Crystal record: Ag9Li (P4/m)

Ag9Li was derived from Ag9Cu (P4/m) by replacing Cu by Li.

The geometry is from r2SCAN (VASP, 520 eV cutoff) under symmetry constraints. Values from PBEsol (VASP) and the machine-learned potential SevenNet-0 follow a separate relaxation.

Computing times, on virtual CPUs of a shared AMD EPYC server
Method | k-points | One run
r2SCAN (VASP) | 5×5×8 | 3.4 min on 4 CPUs
PBEsol (VASP) | 5×5×8 | 3.4 min on 1 CPU
MVS (VASP) | 5×5×8 | 5.3 min on 2 CPUs
SevenNet-0 | n/a | under 1 s on 1 CPU
One run is the wall time to compute the 10-atom cell from scratch, at fixed geometry with those k-points, plus any analysis of its bands, orbitals and charges, which differs between methods.

The density of states is a broadened average over interpolated bands, and can be 20% or more from the value at the Fermi level itself.

The crystal is tetragonal (P4/m). Its primitive cell in extended XYZ format, in Å:
10
Lattice="0 0 6.4581 -6.4581 0 0 0 -4.082 0" pbc="T T T"
Li 0 0 0
Ag -3.229 -2.041 3.229
Ag -2.565 0 1.281
Ag -3.893 0 5.177
Ag -1.281 0 3.893
Ag -5.177 0 2.565
Ag -4.539 -2.041 0.634
Ag -1.919 -2.041 5.824
Ag -0.634 -2.041 1.919
Ag -5.824 -2.041 4.539

Formation energy (eV/atom): r2SCAN gives −0.051, PBEsol gives −0.055, SevenNet-0 gives −0.062
Volume per atom (Å³): r2SCAN gives 17.02, PBEsol gives 16.38, SevenNet-0 gives 17.73
Bulk modulus (GPa): SevenNet-0 gives 80
Density of states at E_F (states/eV per atom): r2SCAN gives 0.27, PBEsol gives 0.26

It has no band gap in r2SCAN, and the states at the Fermi level are mainly Ag p, Ag d and Ag s.

At 0 K, SevenNet-0 finds no imaginary vibration in a supercell of 80 atoms.